Relaxed structures: Ag4CuIn

In Ag4CuIn, one Ag atom in 16 (13-fold site) was replaced by Mg, Pd or Au. All runs used one cell of 24 atoms, in which the atoms and the lattice relaxed.

Ag4CuIn (P4/mmm), relaxed in r2SCAN:
{"group": "P4/mmm", "cell": {"a": 2.98, "c": 11.627}, "sites": [["Ag", "2g", 0, 0, 0.312], ["Ag", "2h", 0.5, 0.5, 0.1404], ["Cu", "1a", 0, 0, 0], ["In", "1d", 0.5, 0.5, 0.5]]}

Ag4CuIn (P4/mmm), relaxed in PBEsol:
{"group": "P4/mmm", "cell": {"a": 2.953, "c": 11.459}, "sites": [["Ag", "2g", 0, 0, 0.3133], ["Ag", "2h", 0.5, 0.5, 0.1415], ["Cu", "1a", 0, 0, 0], ["In", "1d", 0.5, 0.5, 0.5]]}

Ag4CuIn (P4/mmm), relaxed in HSE06:
{"group": "P4/mmm", "cell": {"a": 3.003, "c": 11.722}, "sites": [["Ag", "2g", 0, 0, 0.3141], ["Ag", "2h", 0.5, 0.5, 0.1422], ["Cu", "1a", 0, 0, 0], ["In", "1d", 0.5, 0.5, 0.5]]}

Mg substituting for Ag (13-fold site) in Ag4CuIn (P4/mmm), 1 in 16, relaxed in r2SCAN:
{"group": "I4mm", "cell": {"a": 6.006, "c": 22.965}, "sites": [["Ag", "2a", 0, 0, 0.183], ["Ag", "2a", 0, 0, 0.6763], ["Ag", "2a", 0, 0, 0.8225], ["Ag", "4b", 0, 0.5, 0.1799], ["Ag", "4b", 0, 0.5, 0.3198], ["Ag", "8c", 0.2469, 0.2469, 0.0938], ["Ag", "8c", 0.2483, 0.2483, 0.4063], ["Cu", "8c", 0.242, 0.242, 0.7495], ["In", "2a", 0, 0, 0.5008], ["In", "2a", 0, 0, 0.9997], ["In", "4b", 0, 0.5, 0.0001], ["Mg", "2a", 0, 0, 0.3192]]}

Mg substituting for Ag (13-fold site) in Ag4CuIn (P4/mmm), 1 in 16, relaxed in PBEsol:
{"group": "I4mm", "cell": {"a": 5.979, "c": 22.451}, "sites": [["Ag", "2a", 0, 0, 0.1823], ["Ag", "2a", 0, 0, 0.6757], ["Ag", "2a", 0, 0, 0.8227], ["Ag", "4b", 0, 0.5, 0.1794], ["Ag", "4b", 0, 0.5, 0.3202], ["Ag", "8c", 0.247, 0.247, 0.0934], ["Ag", "8c", 0.2491, 0.2491, 0.4069], ["Cu", "8c", 0.2422, 0.2422, 0.7494], ["In", "2a", 0, 0, 0.0001], ["In", "2a", 0, 0, 0.5007], ["In", "4b", 0, 0.5, 0.0002], ["Mg", "2a", 0, 0, 0.3199]]}

Mg substituting for Ag (13-fold site) in Ag4CuIn (P4/mmm), 1 in 16, relaxed in HSE06:
{"group": "I4mm", "cell": {"a": 6.012, "c": 23.456}, "sites": [["Ag", "2a", 0, 0, 0.181], ["Ag", "2a", 0, 0, 0.6758], ["Ag", "2a", 0, 0, 0.8232], ["Ag", "4b", 0, 0.5, 0.1788], ["Ag", "4b", 0, 0.5, 0.321], ["Ag", "8c", 0.2479, 0.2479, 0.0926], ["Ag", "8c", 0.2489, 0.2489, 0.4076], ["Cu", "8c", 0.2434, 0.2434, 0.7495], ["In", "2a", 0, 0, 0.5005], ["In", "2a", 0, 0, 0.9999], ["In", "4b", 0, 0.5, 0.0002], ["Mg", "2a", 0, 0, 0.3207]]}

Pd substituting for Ag (13-fold site) in Ag4CuIn (P4/mmm), 1 in 16, relaxed in r2SCAN:
{"group": "I4mm", "cell": {"a": 5.988, "c": 22.881}, "sites": [["Ag", "2a", 0, 0, 0.1789], ["Ag", "2a", 0, 0, 0.6826], ["Ag", "2a", 0, 0, 0.8189], ["Ag", "4b", 0, 0.5, 0.1804], ["Ag", "4b", 0, 0.5, 0.3204], ["Ag", "8c", 0.2484, 0.2484, 0.405], ["Ag", "8c", 0.2491, 0.2491, 0.594], ["Cu", "8c", 0.2436, 0.2436, 0.2512], ["In", "2a", 0, 0, 0.4998], ["In", "2a", 0, 0, 0.9983], ["In", "4b", 0, 0.5, 0.4997], ["Pd", "2a", 0, 0, 0.3197]]}

Pd substituting for Ag (13-fold site) in Ag4CuIn (P4/mmm), 1 in 16, relaxed in PBEsol:
{"group": "I4mm", "cell": {"a": 5.938, "c": 22.526}, "sites": [["Ag", "2a", 0, 0, 0.1788], ["Ag", "2a", 0, 0, 0.6815], ["Ag", "2a", 0, 0, 0.8197], ["Ag", "4b", 0, 0.5, 0.1798], ["Ag", "4b", 0, 0.5, 0.3208], ["Ag", "8c", 0.2484, 0.2484, 0.4057], ["Ag", "8c", 0.2496, 0.2496, 0.5934], ["Cu", "8c", 0.2451, 0.2451, 0.2511], ["In", "2a", 0, 0, 0.4999], ["In", "2a", 0, 0, 0.9983], ["In", "4b", 0, 0.5, 0.4997], ["Pd", "2a", 0, 0, 0.3201]]}

Pd substituting for Ag (13-fold site) in Ag4CuIn (P4/mmm), 1 in 16, relaxed in HSE06:
{"group": "I4mm", "cell": {"a": 6.019, "c": 23.172}, "sites": [["Ag", "2a", 0, 0, 0.1779], ["Ag", "2a", 0, 0, 0.682], ["Ag", "2a", 0, 0, 0.8196], ["Ag", "4b", 0, 0.5, 0.1795], ["Ag", "4b", 0, 0.5, 0.3213], ["Ag", "8c", 0.2483, 0.2483, 0.4059], ["Ag", "8c", 0.2491, 0.2491, 0.5929], ["Cu", "8c", 0.2426, 0.2426, 0.2514], ["In", "2a", 0, 0, 0.4995], ["In", "2a", 0, 0, 0.9981], ["In", "4b", 0, 0.5, 0.4996], ["Pd", "2a", 0, 0, 0.321]]}

Au substituting for Ag (13-fold site) in Ag4CuIn (P4/mmm), 1 in 16, relaxed in r2SCAN:
{"group": "I4mm", "cell": {"a": 5.964, "c": 23.233}, "sites": [["Ag", "2a", 0, 0, 0.1781], ["Ag", "2a", 0, 0, 0.6814], ["Ag", "2a", 0, 0, 0.8194], ["Ag", "4b", 0, 0.5, 0.1797], ["Ag", "4b", 0, 0.5, 0.3205], ["Ag", "8c", 0.249, 0.249, 0.594], ["Ag", "8c", 0.2498, 0.2498, 0.9061], ["Au", "2a", 0, 0, 0.3197], ["Cu", "8c", 0.2468, 0.2468, 0.2501], ["In", "2a", 0, 0, 0.5004], ["In", "2a", 0, 0, 0.9995], ["In", "4b", 0, 0.5, 0.0001]]}

Au substituting for Ag (13-fold site) in Ag4CuIn (P4/mmm), 1 in 16, relaxed in PBEsol:
{"group": "I4mm", "cell": {"a": 5.912, "c": 22.894}, "sites": [["Ag", "2a", 0, 0, 0.1782], ["Ag", "2a", 0, 0, 0.6803], ["Ag", "2a", 0, 0, 0.8202], ["Ag", "4b", 0, 0.5, 0.1792], ["Ag", "4b", 0, 0.5, 0.321], ["Ag", "8c", 0.2495, 0.2495, 0.5934], ["Ag", "8c", 0.25, 0.25, 0.9067], ["Au", "2a", 0, 0, 0.3202], ["Cu", "8c", 0.248, 0.248, 0.2501], ["In", "2a", 0, 0, 0.5003], ["In", "2a", 0, 0, 0.9995], ["In", "4b", 0, 0.5, 0.0002]]}

Au substituting for Ag (13-fold site) in Ag4CuIn (P4/mmm), 1 in 16, relaxed in HSE06:
{"group": "I4mm", "cell": {"a": 6.008, "c": 23.419}, "sites": [["Ag", "2a", 0, 0, 0.1772], ["Ag", "2a", 0, 0, 0.681], ["Ag", "2a", 0, 0, 0.82], ["Ag", "4b", 0, 0.5, 0.1788], ["Ag", "4b", 0, 0.5, 0.3214], ["Ag", "8c", 0.2488, 0.2488, 0.593], ["Ag", "8c", 0.2499, 0.2499, 0.4069], ["Au", "2a", 0, 0, 0.321], ["Cu", "8c", 0.2456, 0.2456, 0.2503], ["In", "2a", 0, 0, 0.5003], ["In", "2a", 0, 0, 0.9994], ["In", "4b", 0, 0.5, 0.5]]}
